Relaxed structures: MgTe

Films of MgTe with (10-10) faces were cut to different thicknesses. Each has the bulk's composition, and bare surfaces. The in-plane lattice was held at the bulk's, and all atoms relaxed.

The (10-10) surface of MgTe (P63mc), 4.0 Å film, relaxed in PBE (VASP):
4
Lattice="4.6072 0 0 0 7.4989 0 0 0 14.33" pbc="T T F"
Te 2.304 6.398 6.179
Mg 0 0.164 6.996
Mg 2.304 3.913 7.334
Te 0 2.649 8.151

The (10-10) surface of MgTe (P63mc), 8.0 Å film, relaxed in PBE (VASP):
8
Lattice="4.6072 0 0 0 7.4989 0 0 0 18.3199" pbc="T T F"
Te 2.304 6.571 6.231
Mg 2.304 4.079 7.255
Mg 0 7.29 7.626
Te 0 2.682 7.943
Te 0 6.432 10.377
Mg 0 3.541 10.694
Mg 2.304 0.33 11.065
Te 2.304 2.821 12.089

The (10-10) surface of MgTe (P63mc), 12.0 Å film, relaxed in PBE (VASP):
12
Lattice="4.6072 0 0 0 7.4989 0 0 0 22.3099" pbc="T T F"
Te 2.304 6.647 6.251
Mg 2.304 4.139 7.21
Mg 0 7.338 7.67
Te 0 2.734 7.891
Te 0 6.452 10.399
Mg 0 3.622 10.587
Mg 2.304 7.372 11.723
Te 2.304 2.703 11.911
Te 2.304 6.484 14.419
Mg 2.304 3.588 14.64
Mg 0 0.39 15.1
Te 0 2.898 16.059

The (10-10) surface of MgTe (P63mc), 16.0 Å film, relaxed in PBE (VASP):
16
Lattice="4.6072 0 0 0 7.4989 0 0 0 26.2998" pbc="T T F"
Te 2.304 6.685 6.262
Mg 2.304 4.168 7.195
Mg 0 7.363 7.688
Te 0 2.764 7.873
Te 0 6.488 10.419
Mg 0 3.665 10.56
Mg 2.304 7.39 11.764
Te 2.304 2.72 11.867
Te 2.304 6.47 14.433
Mg 2.304 3.641 14.536
Mg 0 7.414 15.74
Te 0 2.739 15.881
Te 0 6.514 18.427
Mg 0 3.614 18.612
Mg 2.304 0.419 19.104
Te 2.304 2.935 20.038
